Relaxed structures: Sr3V2O7

In Sr3V2O7, one O atom in 28 (site 2 of 3) was replaced by As or Br. All runs used one cell of 48 atoms, in which the atoms and the lattice relaxed.

Sr3V2O7 (I4/mmm), relaxed in PBEsol:
{"group": "I4/mmm", "cell": {"a": 3.79, "c": 20.148}, "sites": [["O", "2b", 0, 0, 0.5], ["O", "4e", 0, 0, 0.3072], ["O", "8g", 0, 0.5, 0.095], ["Sr", "2a", 0, 0, 0], ["Sr", "4e", 0, 0, 0.1849], ["V", "4e", 0, 0, 0.405]]}

Sr3V2O7 (I4/mmm), relaxed in r2SCAN+D3(BJ):
{"group": "I4/mmm", "cell": {"a": 3.797, "c": 20.204}, "sites": [["O", "2b", 0, 0, 0.5], ["O", "4e", 0, 0, 0.3075], ["O", "8g", 0, 0.5, 0.0949], ["Sr", "2a", 0, 0, 0], ["Sr", "4e", 0, 0, 0.185], ["V", "4e", 0, 0, 0.4051]]}

Sr3V2O7 (I4/mmm), relaxed in HSE06:
{"group": "I4/mmm", "cell": {"a": 3.791, "c": 20.22}, "sites": [["O", "2b", 0, 0, 0.5], ["O", "4e", 0, 0, 0.3083], ["O", "8g", 0, 0.5, 0.0945], ["Sr", "2a", 0, 0, 0], ["Sr", "4e", 0, 0, 0.1849], ["V", "4e", 0, 0, 0.4056]]}

As substituting for O (site 2 of 3) in Sr3V2O7 (I4/mmm), 1 in 28, spin-polarized, relaxed in r2SCAN (doubtful: the cells may be in different spin or electronic states, so their differences needn't come from the stated change):
48
Lattice="-7.7148 0.0028 0.0029 -0.0028 7.7148 -0.0029 1.932 1.932 -10.3532" pbc="T T T"
O -3.849 3.868 -10.302
Sr 1.906 5.812 -10.334
O -0.008 7.71 -10.27
Sr -1.905 9.624 -10.334
O -3.865 1.905 -8.453
O -5.813 3.852 -8.453
O 0.016 1.92 -8.415
V -3.875 3.843 -8.413
O -1.889 3.826 -8.423
V 0.035 3.832 -8.381
O -3.892 5.828 -8.423
O 0.041 5.801 -8.39
O -5.797 7.734 -8.415
V 0.028 7.746 -8.364
V -3.886 7.752 -8.381
O -1.916 7.758 -8.39
Sr -1.927 5.791 -6.918
Sr -5.786 1.931 -6.579
Sr -1.919 1.924 -6.546
O -3.916 3.802 -6.522
Sr -5.794 5.799 -6.546
O 0.075 3.793 -6.448
O -3.924 7.793 -6.448
O 0.059 7.777 -6.449
As -1.94 5.778 -4.231
O -5.785 1.932 -3.995
O -1.93 1.924 -3.854
O -5.793 5.788 -3.854
Sr -3.975 3.742 -3.753
Sr 0.115 3.744 -3.778
Sr -3.974 7.832 -3.778
Sr 0.109 7.827 -3.773
V -5.789 1.928 -1.859
O -3.866 1.932 -1.917
V -1.928 1.935 -1.929
O 0.006 1.926 -1.919
O -5.785 3.852 -1.917
O -1.934 3.869 -1.87
V -5.782 5.789 -1.929
O -3.849 5.784 -1.87
V -1.921 5.797 -1.936
O -0.019 5.79 -1.868
O -5.792 7.723 -1.919
O -1.928 7.698 -1.868
O -1.932 1.926 -0.021
Sr -3.833 3.884 -0.019
O -5.792 5.785 -0.021
Sr -0.023 7.695 -0.007

As substituting for O (site 2 of 3) in Sr3V2O7 (I4/mmm), 1 in 28, spin-polarized, relaxed in PBEsol (doubtful):
48
Lattice="-7.6299 -0.0006 -0.0023 0.0006 7.6299 0.0023 1.9046 1.9046 -10.2992" pbc="T T T"
O -3.817 3.812 -10.29
O -0.004 3.816 -10.275
Sr 1.896 5.727 -10.269
O -3.813 7.625 -10.275
Sr -1.902 9.526 -10.269
O -0.008 7.622 -10.231
O -3.83 1.908 -8.395
O 0.008 1.91 -8.383
O -5.721 3.799 -8.395
V -3.844 3.786 -8.363
O -1.916 3.776 -8.371
V 0.022 3.786 -8.362
O -3.854 5.713 -8.371
O -5.72 7.637 -8.383
V -3.844 7.651 -8.362
O 0.033 5.713 -8.348
O -1.917 7.662 -8.348
V 0.022 7.652 -8.309
Sr -1.924 5.706 -6.86
Sr -5.716 1.914 -6.545
Sr -1.92 1.914 -6.49
Sr -5.715 5.71 -6.49
O -3.88 3.749 -6.423
O 0.06 3.745 -6.426
O -3.885 7.69 -6.426
O 0.068 7.697 -6.409
As -1.903 5.726 -4.187
O -5.721 1.908 -3.989
O -1.908 1.907 -3.879
O -5.723 5.722 -3.879
Sr -3.924 3.705 -3.782
Sr 0.11 3.704 -3.775
Sr -3.925 7.74 -3.775
Sr 0.114 7.743 -3.775
V -5.722 1.907 -1.857
O -3.825 1.909 -1.916
V -1.907 1.908 -1.937
O 0.01 1.908 -1.914
O -5.72 3.805 -1.916
O -1.908 3.793 -1.854
V -5.721 5.722 -1.937
O -3.836 5.722 -1.854
V -1.906 5.724 -1.861
O -5.722 7.64 -1.914
O 0.023 5.723 -1.848
O -1.907 7.652 -1.848
Sr -3.808 3.821 -0.012
Sr -0.006 7.623 0

As substituting for O (site 2 of 3) in Sr3V2O7 (I4/mmm), 1 in 28, spin-polarized, relaxed in r2SCAN+D3(BJ) (doubtful: the cells may be in different spin or electronic states, so their differences needn't come from the stated change):
48
Lattice="-7.6874 0.0023 0.0022 -0.0023 7.6874 -0.0022 1.9244 1.9244 -10.301" pbc="T T T"
O -3.839 3.851 -10.254
Sr 1.901 5.79 -10.28
Sr -1.9 9.591 -10.28
O -0.007 7.683 -10.226
O -3.853 1.9 -8.403
O 0.016 1.913 -8.371
O -5.789 3.836 -8.403
V -3.863 3.827 -8.364
O -1.889 3.81 -8.377
O -3.88 5.801 -8.377
O -5.777 7.705 -8.371
V 0.032 3.817 -8.339
O 0.04 5.777 -8.347
V -3.872 7.722 -8.339
O -1.912 7.729 -8.347
V 0.027 7.716 -8.317
Sr -1.923 5.767 -6.88
Sr -5.766 1.923 -6.542
Sr -1.914 1.918 -6.5
O -3.902 3.788 -6.472
Sr -5.772 5.775 -6.5
O 0.071 3.781 -6.407
O 0.058 7.748 -6.404
O -3.909 7.761 -6.407
As -1.932 5.758 -4.206
O -5.764 1.926 -3.98
O -1.925 1.919 -3.854
O -5.771 5.765 -3.854
Sr -3.959 3.731 -3.752
Sr 0.113 3.732 -3.768
Sr -3.957 7.802 -3.768
Sr 0.108 7.798 -3.764
V -5.767 1.922 -1.856
O -3.851 1.924 -1.911
V -1.921 1.929 -1.928
O 0.008 1.922 -1.911
O -5.766 3.839 -1.911
O -1.924 3.849 -1.863
V -5.761 5.769 -1.928
O -3.841 5.766 -1.863
V -1.912 5.777 -1.922
O -0.013 5.767 -1.858
O -5.768 7.697 -1.911
O -1.923 7.676 -1.858
O -1.924 1.92 -0.013
Sr -3.821 3.869 -0.02
O -5.77 5.766 -0.013
Sr -0.021 7.669 -0.006

Br substituting for O (site 2 of 3) in Sr3V2O7 (I4/mmm), 1 in 28, spin-polarized, relaxed in r2SCAN (doubtful: the cells may be in different spin or electronic states, so their differences needn't come from the stated change):
48
Lattice="-7.7552 -0.0028 -0.0023 0.0028 7.7552 0.0023 1.9365 1.9365 -10.2836" pbc="T T T"
Sr -5.794 1.958 -10.279
Sr -1.972 1.962 -10.253
O -3.89 3.863 -10.25
Sr -5.79 5.781 -10.253
O 0.009 7.762 -10.171
O -1.936 3.837 -8.375
O -3.916 5.817 -8.375
O 0.035 5.768 -8.362
O -1.985 7.787 -8.362
O -3.896 1.933 -8.346
O 0.01 1.976 -8.345
V -3.904 3.848 -8.309
V 0.029 3.84 -8.32
O -5.819 3.856 -8.346
O -5.776 7.762 -8.345
V -3.913 7.781 -8.32
V 0.017 7.77 -8.288
Sr -1.953 5.799 -6.939
Sr -5.811 1.941 -6.543
Sr -1.952 1.946 -6.518
Sr -5.807 5.8 -6.518
O 0.032 3.842 -6.361
O -3.896 3.856 -6.397
O -3.91 7.784 -6.361
O 0.03 7.782 -6.392
Br -1.935 5.817 -4.249
O -5.811 1.941 -3.99
O -1.943 1.94 -3.872
O -5.812 5.81 -3.872
Sr -3.991 3.762 -3.723
Sr 0.125 3.757 -3.73
Sr -3.995 7.877 -3.73
Sr 0.119 7.872 -3.724
V -5.819 1.934 -1.888
O -3.901 1.95 -1.928
V -1.937 1.937 -1.933
O 0.028 1.929 -1.942
O -5.803 3.851 -1.928
O -1.937 3.907 -1.887
V -5.816 5.816 -1.933
O -3.845 5.815 -1.887
O -0.029 5.816 -1.895
O -1.936 7.724 -1.895
O -5.823 7.78 -1.942
V -1.931 5.821 -1.696
O -1.923 1.926 -0.041
Sr -3.905 3.847 -0.038
O -5.826 5.829 -0.041

Br substituting for O (site 2 of 3) in Sr3V2O7 (I4/mmm), 1 in 28, spin-polarized, relaxed in PBEsol (doubtful):
48
Lattice="-7.6289 -0.0009 -0.0016 0.0009 7.6289 0.0016 1.9054 1.9054 -10.2839" pbc="T T T"
Sr -5.712 1.917 -10.28
Sr -1.921 1.915 -10.251
O -3.829 3.799 -10.272
O 0.011 3.802 -10.278
Sr -5.713 5.707 -10.251
O -3.826 7.639 -10.278
O 0.012 7.64 -10.195
O -3.829 1.905 -8.357
O -5.723 3.799 -8.357
O -1.909 3.781 -8.38
V 0.024 3.788 -8.363
O -3.847 5.719 -8.38
O 0.03 5.72 -8.354
V -3.84 7.652 -8.363
O -1.908 7.658 -8.354
O 0.011 1.907 -8.334
V -3.843 3.785 -8.337
O -5.721 7.639 -8.334
V 0.025 7.653 -8.284
Sr -1.919 5.709 -6.9
Sr -5.717 1.911 -6.535
Sr -1.914 1.911 -6.491
Sr -5.717 5.714 -6.491
O -3.841 3.787 -6.369
O 0.025 3.787 -6.363
O -3.841 7.653 -6.363
O 0.028 7.656 -6.344
Br -1.907 5.721 -4.228
O -5.719 1.909 -3.987
O -1.911 1.91 -3.92
O -5.718 5.717 -3.92
Sr -3.939 3.689 -3.766
Sr 0.126 3.69 -3.774
Sr -3.938 7.754 -3.774
Sr 0.125 7.753 -3.766
V -5.725 1.903 -1.854
O -3.82 1.907 -1.919
V -1.905 1.905 -1.938
O 0.005 1.906 -1.929
O -5.721 3.808 -1.919
O -1.907 3.827 -1.879
V -5.723 5.723 -1.938
O -3.801 5.721 -1.879
O -0.012 5.722 -1.888
O -5.722 7.633 -1.929
O -1.906 7.616 -1.888
V -1.903 5.725 -1.698
Sr -3.829 3.799 -0.024

Br substituting for O (site 2 of 3) in Sr3V2O7 (I4/mmm), 1 in 28, spin-polarized, relaxed in r2SCAN+D3(BJ) (doubtful: the cells may be in different spin or electronic states, so their differences needn't come from the stated change):
48
Lattice="-7.722 -0.0017 -0.0027 0.0017 7.722 0.0027 1.9274 1.9274 -10.2418" pbc="T T T"
Sr -5.772 1.948 -10.237
Sr -1.961 1.95 -10.213
O -3.873 3.847 -10.203
Sr -5.77 5.759 -10.213
O 0.008 7.729 -10.131
O -3.879 1.923 -8.312
O 0.008 1.96 -8.303
O -5.797 3.841 -8.312
V -3.888 3.832 -8.285
O -1.928 3.818 -8.34
V 0.026 3.825 -8.288
O 0.034 5.75 -8.325
O -3.902 5.792 -8.34
O -5.76 7.729 -8.303
V -3.896 7.746 -8.288
O -1.971 7.755 -8.325
V 0.016 7.736 -8.243
Sr -1.948 5.772 -6.904
Sr -5.785 1.935 -6.512
Sr -1.946 1.938 -6.481
Sr -5.782 5.774 -6.481
O -3.88 3.84 -6.362
O 0.025 7.745 -6.351
O 0.027 3.829 -6.327
O -3.891 7.748 -6.327
Br -1.927 5.793 -4.23
O -5.788 1.932 -3.982
O -1.935 1.932 -3.872
O -5.789 5.785 -3.872
Sr -3.976 3.744 -3.722
Sr 0.123 3.742 -3.727
Sr -3.978 7.843 -3.727
Sr 0.12 7.84 -3.717
V -5.794 1.926 -1.884
O -3.879 1.938 -1.921
V -1.93 1.929 -1.93
O 0.023 1.927 -1.932
O -5.782 3.841 -1.921
O -1.93 3.89 -1.883
V -5.791 5.791 -1.93
O -3.83 5.791 -1.883
O -0.028 5.794 -1.891
O -5.793 7.743 -1.932
O -1.927 7.693 -1.891
V -1.924 5.797 -1.692
O -1.918 1.919 -0.033
Sr -3.888 3.832 -0.037
O -5.801 5.802 -0.033

Br substituting for O (site 2 of 3) in Sr3V2O7 (I4/mmm), 1 in 28, spin-polarized, relaxed in HSE06 (doubtful: the cells may be in different spin or electronic states, so their differences needn't come from the stated change):
48
Lattice="-7.7705 -0.0047 -0.0021 0.0047 7.7705 0.0021 1.941 1.941 -10.2543" pbc="T T T"
Sr -1.974 1.962 -10.236
O -3.894 3.872 -10.216
Sr -5.803 5.792 -10.236
O 0.013 7.779 -10.079
O -3.904 1.94 -8.317
O 0.009 2.002 -8.32
O -1.939 3.842 -8.343
V 0.031 3.837 -8.264
O -5.826 3.862 -8.317
V -3.911 3.855 -8.261
O -3.924 5.827 -8.343
O 0.037 5.757 -8.332
O -5.763 7.775 -8.32
V -3.929 7.797 -8.264
O -2.008 7.803 -8.332
V 0.013 7.779 -8.292
Sr -1.958 5.808 -6.942
Sr -5.821 1.944 -6.519
Sr -1.96 1.946 -6.505
Sr -5.82 5.806 -6.505
O -3.901 3.865 -6.421
O 0.034 7.8 -6.445
O 0.046 3.842 -6.338
O -3.923 7.812 -6.338
Br -1.936 5.83 -4.26
O -5.821 1.944 -3.953
O -1.943 1.946 -3.84
O -5.82 5.823 -3.84
Sr -3.984 3.782 -3.666
Sr 0.118 3.771 -3.691
Sr -3.994 7.884 -3.691
Sr 0.109 7.875 -3.667
V -5.829 1.936 -1.89
V -1.94 1.94 -1.919
O 0.046 1.927 -1.935
O -3.925 1.958 -1.922
O -5.807 3.84 -1.922
O -1.942 3.882 -1.896
V -5.826 5.826 -1.919
O -3.884 5.823 -1.896
O 0.006 5.828 -1.907
O -5.839 7.812 -1.935
O -1.938 7.772 -1.907
V -1.934 5.832 -1.758
O -1.925 1.931 -0.073
Sr -3.903 3.862 -0.054
O -5.834 5.841 -0.073
Sr -7.75 0.016 -0.006
